Relaxed structures: Sb4GaVO10

Biaxial strain was applied to Sb4GaVO10 in the (001) plane. Positive strain is tensile. Indices refer to the conventional cell of the ordered crystal (Cm). The atoms and the rest of the lattice relaxed, so that the only stress is the imposed one.

Sb4GaVO10 (Cm), -0.8% biaxial strain in the (001) plane, relaxed in PBE (VASP):
{"group": "Cm", "cell": {"a": 5.381, "b": 16.277, "c": 5.566, "beta": 90.14}, "sites": [["Ga", "2a", 0.2924, 0, 0.3112], ["O", "2a", 0.072, 0.5, 0.5183], ["O", "2a", 0.4561, 0, 0.0135], ["O", "4b", 0.0509, 0.2319, 0.0315], ["O", "4b", 0.1296, 0.0977, 0.3642], ["O", "4b", 0.3733, 0.4144, 0.8612], ["O", "4b", 0.4163, 0.2713, 0.5484], ["Sb", "4b", 0.2011, 0.1717, 0.7286], ["Sb", "4b", 0.3221, 0.3389, 0.2299], ["V", "2a", 0.1928, 0.5, 0.8066]]}

Sb4GaVO10 (Cm), -1.6% biaxial strain in the (001) plane, relaxed in PBE (VASP):
{"group": "Cm", "cell": {"a": 5.337, "b": 16.145, "c": 5.579, "beta": 90.24}, "sites": [["Ga", "2a", 0.2066, 0.5, 0.6901], ["O", "2a", 0.0488, 0.5, 0.9901], ["O", "2a", 0.424, 0, 0.4845], ["O", "4b", 0.0844, 0.229, 0.4509], ["O", "4b", 0.127, 0.0861, 0.1375], ["O", "4b", 0.3693, 0.4017, 0.6341], ["O", "4b", 0.4476, 0.2677, 0.9677], ["Sb", "4b", 0.1809, 0.1617, 0.7703], ["Sb", "4b", 0.2967, 0.329, 0.2715], ["V", "2a", 0.3085, 0, 0.1944]]}

Sb4GaVO10 (Cm), -2.4% biaxial strain in the (001) plane, relaxed in PBE (VASP):
{"group": "Cm", "cell": {"a": 5.294, "b": 16.014, "c": 5.596, "beta": 90.34}, "sites": [["Ga", "2a", 0.2054, 0.5, 0.6913], ["O", "2a", 0.0536, 0.5, 0.9932], ["O", "2a", 0.4201, 0, 0.4867], ["O", "4b", 0.0854, 0.2291, 0.4503], ["O", "4b", 0.1275, 0.0866, 0.1361], ["O", "4b", 0.3681, 0.4012, 0.6324], ["O", "4b", 0.4459, 0.2674, 0.9669], ["Sb", "4b", 0.1838, 0.1622, 0.7706], ["Sb", "4b", 0.2948, 0.3297, 0.272], ["V", "2a", 0.3099, 0, 0.1953]]}

Sb4GaVO10 (Cm), -2.4% biaxial strain in the (001) plane, other dimensions held, relaxed in PBE (VASP):
{"group": "Cm", "cell": {"a": 5.294, "b": 16.014, "c": 5.555, "beta": 90.03}, "sites": [["Ga", "2a", 0.2938, 0, 0.3083], ["O", "2a", 0.0827, 0.5, 0.5086], ["O", "2a", 0.4435, 0, 0.0029], ["O", "4b", 0.0524, 0.233, 0.0339], ["O", "4b", 0.1319, 0.0989, 0.3676], ["O", "4b", 0.372, 0.4134, 0.8638], ["O", "4b", 0.4166, 0.2706, 0.5506], ["Sb", "4b", 0.207, 0.1703, 0.7296], ["Sb", "4b", 0.3148, 0.3379, 0.2318], ["V", "2a", 0.1907, 0.5, 0.8026]]}
